ZnMnTe2 (C2/m)

ZnMnTe2 was built from CaMnTe2 (R-3m; itself made from MnSe by substitution) by replacing Ca by Zn.

Method
Structure relaxed by PBE in the program VASP. Relaxed separately: the machine-learned potential MACE-MPA-0.

Computing times, on virtual CPUs of a shared server
Method | k-points | One run
PBE (VASP) | 8×5×5 | 3.6 min on 4 CPUs
MACE-MPA-0 | n/a | under 1 s on 1 CPU
One run is the wall time to compute the 8-atom cell from scratch, at fixed geometry with those k-points, plus any analysis of its bands, orbitals and charges, which differs between methods.

The relaxed crystal lies within 0.1 Å of the higher symmetry R-3m. In a test of crystals so near a higher symmetry, about one in twenty had stopped over 1 meV per atom short of its minimum. The density of states is a broadened average over interpolated bands, and can be 20% or more from the value at the Fermi level itself. The formation energy's elemental references include antiferromagnetic fcc Mn. Bulk ZnMnTe2 was computed with one antiparallel order, which can lower its symmetry. At its relaxed geometry under PBE, the parallel order ends about 30 meV per magnetic atom higher, and no other order was tried.

Structure
data_ZnMnTe2
_symmetry_space_group_name_H-M 'C2/m'
_symmetry_Int_Tables_number 12
_cell_length_a 7.051
_cell_length_b 4.051
_cell_length_c 7.091
_cell_angle_alpha 90
_cell_angle_beta 108.8
_cell_angle_gamma 90
loop_
_atom_site_label
_atom_site_fract_x
_atom_site_fract_y
_atom_site_fract_z
Zn1 0 0.5 0.5
Mn1 0 0 0
Te1 0.7408 0 0.2433

Properties
Property | Method and value
Formation energy (eV/atom) | PBE gives −0.126, MACE-MPA-0 gives −0.180
Volume per atom (Å³) | PBE gives 23.97, MACE-MPA-0 gives 24.23
Bulk modulus (GPa) | MACE-MPA-0 gives 50
Density of states within 0.4 eV of E_F (states/eV per atom) | PBE gives 0.44

It has no band gap in PBE, and the states at the Fermi level are mainly Mn d and Te p.

Experiment
A sample of this composition has been made, with a cell that fits F-43m (Hatt et al., 2024).

Stability
At 0 K, MACE-MPA-0 finds no imaginary vibration in a supercell of 16 atoms.